Crystal record: CsGeBrI2 (Cm)

The starting structure is that of CsGeI3 (R3m), with 1/3 of the I replaced by Br in one ordered arrangement.

The geometry is from PBEsol (VASP, 500 eV cutoff) under symmetry constraints. Single-point runs followed with G0W0@PBE (ABINIT). Values from the machine-learned potential MACE-MPA-0 follow a separate relaxation.

Computing times, on virtual CPUs of a shared server
Method | k-points | One run
PBEsol (VASP) | 4×4×4 | not given
r2SCAN (GPAW) | 4×4×4 | 92 s on 2 CPUs
PBEsol0 (PySCF) | 2×2×2 | not given
G0W0@PBE (ABINIT) | 2×2×2 | not given
MACE-MPA-0 | n/a | under 1 s on 1 CPU
One run is the wall time to compute the 5-atom cell from scratch, at fixed geometry with those k-points, plus any analysis of its bands, orbitals and charges, which differs between methods.

The G0W0@PBE gap is rough, as its k-mesh is coarse. Spin-orbit coupling is left out of the properties listed below, though the crystal holds I. The formation energy's elemental references include the Br2 molecule and the I2 molecule.

{"space_group": "Cm (No. 8)", "abc_angstrom": [8.458, 8.275, 5.608], "angles": [90, 91.54, 90], "sites": [["Ge", "2a", 0.5349, 0, 0.4503], ["Br", "2a", 0.5142, 0, 0.0019], ["I", "4b", 0.2543, 0.2477, 0.4964], ["Cs", "2a", 0.0044, 0, 0.9929]]}

Ge has 2 Br at 2.52 to 3.10 and 4 I at 2.80 to 3.15 Å.

Property | Method and value
Band gap (eV) | PBEsol gives 0.66, G0W0@PBE gives 1.32
Formation energy (eV/atom) | PBEsol gives −1.089, MACE-MPA-0 gives −1.096
Volume per atom (Å³) | PBEsol gives 39.23, MACE-MPA-0 gives 44.30
Bulk modulus (GPa) | PBEsol gives 14, MACE-MPA-0 gives 11
Harmonic-mean hole mass (m_e) | PBEsol gives 0.11

In PBEsol the gap is direct; the valence edge is mainly I p and Ge s; the conduction edge is mainly Ge p. The hybrid PBEsol0 in the program PySCF disagrees on the band gap, giving 1.91 eV.

At 0 K, PBEsol finds a vibration that is very soft or unstable, though local-orbital PBE in the program CP2K finds no imaginary vibration at the zone centre.